Orthorhombic Sr2AgZn from first principles

The starting structure is a calculated one from the Open Quantum Materials Database.

Method
The geometry is from r2SCAN (our DFT code, 500 eV cutoff) under symmetry constraints. Values from the hybrid HSE06 (our DFT code) follow a separate relaxation.

Computing times, on virtual CPUs of a shared AMD EPYC server
Method | k-points | One run
r2SCAN (our DFT code) | 8×9×9 | 1.8 min on 1 CPU
r2SCAN+D3(BJ) (our DFT code) | 8×9×9 | 61 s on 1 CPU
HSE06 (our DFT code) | 7×7×7 | 90 s on 4 CPUs
One run is the wall time to compute the 4-atom cell from scratch, at fixed geometry with those k-points, plus any analysis of its bands, orbitals and charges, which differs between methods.

The plasma energy is the unscreened one, from the bands' slopes on the Fermi surface, which was sampled on a fine grid of its own, and not on the k-mesh. It is not the plasmon's energy, which is shifted by transitions between bands. Among metals that have been measured, Drude fits to optical data mostly come within 10% of such values for simple and noble metals. They are up to about 40% lower for transition metals and their compounds, and lower still for strongly correlated ones. The mean over directions is a root mean square. The resistivity is only the part that phonons cause in a perfect, ordered crystal, by the Boltzmann equation with harmonic phonons and no thermal expansion. In tests, half of 74 compounds measured 1.1 to 2 times r2SCAN's value, or 1.2 to 2.1 times PBEsol's, in part from their defects. A quarter measured more, carbides often several times as much, and a few about a third less than was computed. The mean over directions is the inverse of the mean conductivity, and is near a polycrystal's value. HSE06 tends to make a metal's bands too wide and its moments too large, so a GGA is often nearer to measurement.

Structure
data_Sr2AgZn
_symmetry_space_group_name_H-M 'Amm2'
_symmetry_Int_Tables_number 38
_cell_length_a 4.579
_cell_length_b 4.613
_cell_length_c 11.994
_cell_angle_alpha 90
_cell_angle_beta 90
_cell_angle_gamma 90
loop_
_atom_site_label
_atom_site_fract_x
_atom_site_fract_y
_atom_site_fract_z
Zn1 0.5 0 0.4187
Sr1 0 0 0.9991
Sr2 0.5 0 0.715
Ag1 0 0 0.2969

Properties
Property | r2SCAN | HSE06
Formation energy (eV/atom) | −0.242 | −0.220
Volume per atom (Å³) | 31.67 | 32.80
Resistivity from phonons at 300 K (mean over directions), in μΩ cm | 24.5 | n/a
Drude plasma energy (mean over directions), in eV | 3.90 | n/a

It has no band gap in r2SCAN. It has none in HSE06 either. Local-orbital LDA in the program SIESTA disagrees on the volume per atom, giving 27.93 Å³. LDA in the program VASP disagrees on the volume per atom, giving 28.66 Å³. mBEEF in the program VASP has no result, as its relaxation didn't settle in 14 steps.

Stability
At 0 K, r2SCAN finds no imaginary vibration in a supercell of 108 atoms.